GdReB4 (Pbam)

The starting structure is Materials Project mp-1191130.

VASP relaxed the atoms and the lattice in PBE+U, with PBE PAW potentials (B, Gd, Re), a 520 eV cutoff, Gaussian smearing of 0.1 eV, U = 6 eV on Gd f and 5×2×7 k-points along the computed cell's own vectors. The spins are collinear and spin–orbit coupling is left out, so no moment has an orbital part. An atom's moment is the part within a sphere round it, so the atoms' moments needn't add up to the cell's. In a test, a search of spin orders like the one below ended with antiparallel spins for three in four known antiferromagnets, and with parallel ones for seven in eight ferromagnets.

Computing times, on virtual CPUs of a shared Intel Xeon server
Method | k-points | Work | Runs | Total CPU time
PBE+U (VASP) | 5×2×7 | 1 cell of 24 atoms, relaxed | 4 | 6.9 h
A total includes any relaxation, mostly from another method's geometry, and further runs for band edges, spin states, other properties or references, whose cells and meshes can differ.

The PBE+U formation energy is against the pure elements, each relaxed by the same method, and has no fitted corrections. In a test on known compounds, such values lay typically 0.05 eV per atom from measured enthalpies, and over 0.18 in one case of ten. It doesn't show whether the crystal is stable against other compounds.

Property | Method and value
Net spin moment of the 24-atom cell | PBE+U gives 28.07 μB
Formation energy | PBE+U gives −0.539 eV/atom
Volume | PBE+U gives 10.59 Å³ per atom

In PBE+U the state given has parallel spins, and no gap or one of under 0.1 eV. Its spins started with sizes of 7 μB on Gd. The crystal was first relaxed from a start with parallel spins, and two other patterns of signs were then tried at that geometry. The first state is the one given. The nearest other had antiparallel spins that cancel, and lay within 1 meV per atom of Gd of it, above or below. So small a difference leaves the true order open. The relaxation kept the symmetry of the atoms and their starting spins. Any distortions of under 0.02 Å were then averaged out.

The crystal is orthorhombic, Pbam (No. 55), with a = 6.008 Å, b = 11.624 Å, c = 3.639 Å. These and the sites are of the conventional cell, and the computed one has 24 atoms.

Element | Site | Position | Spin moment in PBE+U (μB)
B | 4h | 0.2853, 0.3157, 1/2 | −0.01
B | 4h | 0.3624, 0.4683, 1/2 | −0.01
B | 4h | 0.3868, 0.0469, 1/2 | −0.01
B | 4h | 0.4764, 0.1913, 1/2 | −0.01
Gd | 4g | 0.1261, 0.1504, 0 | 6.86
Re | 4g | 0.1317, 0.4131, 0 | −0.03